Relaxed structures: HfNb3CN2

In HfNb3CN2, every Nb atom was replaced by Ti, V or Zr. Each began in the structure of HfNb3CN2, and the atoms and the lattice relaxed within its symmetry.

HfNb3CN2 (Imm2), relaxed in r2SCAN+SOC:
{"group": "Imm2", "cell": {"a": 4.445, "b": 4.47, "c": 8.803}, "sites": [["C", "2b", 0, 0.5, 0.7522], ["Hf", "2a", 0, 0, 0.7551], ["N", "2a", 0, 0, 0.9968], ["N", "2b", 0, 0.5, 0.2533], ["Nb", "2a", 0, 0, 0.2418], ["Nb", "2b", 0, 0.5, 0.5033], ["Nb", "2b", 0, 0.5, 0.9976]]}

HfTi3CN2 (Imm2), relaxed in PBEsol:
{"group": "Imm2", "cell": {"a": 4.299, "b": 4.373, "c": 8.606}, "sites": [["C", "2b", 0, 0.5, 0.7512], ["Hf", "2a", 0, 0, 0.76], ["N", "2a", 0, 0, 0.0033], ["N", "2b", 0, 0.5, 0.25], ["Ti", "2a", 0, 0, 0.2339], ["Ti", "2b", 0, 0.5, 0.0008], ["Ti", "2b", 0, 0.5, 0.5007]]}

HfTi3CN2 (Imm2), relaxed in r2SCAN+SOC:
{"group": "Imm2", "cell": {"a": 4.307, "b": 4.422, "c": 8.665}, "sites": [["C", "2b", 0, 0.5, 0.7517], ["Hf", "2a", 0, 0, 0.7603], ["N", "2a", 0, 0, 0.003], ["N", "2b", 0, 0.5, 0.2496], ["Ti", "2a", 0, 0, 0.2339], ["Ti", "2b", 0, 0.5, 0.0001], ["Ti", "2b", 0, 0.5, 0.5013]]}

HfV3CN2 (Imm2), relaxed in r2SCAN+SOC:
{"group": "Imm2", "cell": {"a": 4.246, "b": 4.309, "c": 8.205}, "sites": [["C", "2b", 0, 0.5, 0.7528], ["Hf", "2a", 0, 0, 0.7526], ["N", "2a", 0, 0, 0.0037], ["N", "2b", 0, 0.5, 0.2524], ["V", "2a", 0, 0, 0.2379], ["V", "2b", 0, 0.5, 0.5026], ["V", "2b", 0, 0.5, 0.998]]}

HfZr3CN2 (Imm2), relaxed in r2SCAN+SOC:
{"group": "Imm2", "cell": {"a": 4.573, "b": 4.602, "c": 9.341}, "sites": [["C", "2b", 0, 0.5, 0.7494], ["Hf", "2a", 0, 0, 0.2358], ["N", "2a", 0, 0, 0.0029], ["N", "2b", 0, 0.5, 0.249], ["Zr", "2a", 0, 0, 0.764], ["Zr", "2b", 0, 0.5, 0.4995], ["Zr", "2b", 0, 0.5, 0.9995]]}

HfZr3CN2 (Imm2), held on the lattice of HfNb3CN2, relaxed in r2SCAN:
{"group": "Imm2", "cell": {"a": 4.446, "b": 4.471, "c": 8.804}, "sites": [["C", "2b", 0, 0.5, 0.7507], ["Hf", "2a", 0, 0, 0.758], ["N", "2a", 0, 0, 0.9978], ["N", "2b", 0, 0.5, 0.2506], ["Zr", "2a", 0, 0, 0.2422], ["Zr", "2b", 0, 0.5, 0.0014], ["Zr", "2b", 0, 0.5, 0.4994]]}

HfZr3CN2 (Imm2), held on the lattice of HfNb3CN2, relaxed in PBEsol:
{"group": "Imm2", "cell": {"a": 4.416, "b": 4.437, "c": 8.759}, "sites": [["C", "2b", 0, 0.5, 0.7506], ["Hf", "2a", 0, 0, 0.758], ["N", "2a", 0, 0, 0.998], ["N", "2b", 0, 0.5, 0.2505], ["Zr", "2a", 0, 0, 0.2421], ["Zr", "2b", 0, 0.5, 0.0016], ["Zr", "2b", 0, 0.5, 0.4992]]}

HfZr3CN2 (Imm2), held on the lattice of HfNb3CN2, relaxed in r2SCAN+SOC:
{"group": "Imm2", "cell": {"a": 4.445, "b": 4.47, "c": 8.802}, "sites": [["C", "2b", 0, 0.5, 0.7507], ["Hf", "2a", 0, 0, 0.7581], ["N", "2a", 0, 0, 0.9977], ["N", "2b", 0, 0.5, 0.2506], ["Zr", "2a", 0, 0, 0.2422], ["Zr", "2b", 0, 0.5, 0.0014], ["Zr", "2b", 0, 0.5, 0.4995]]}
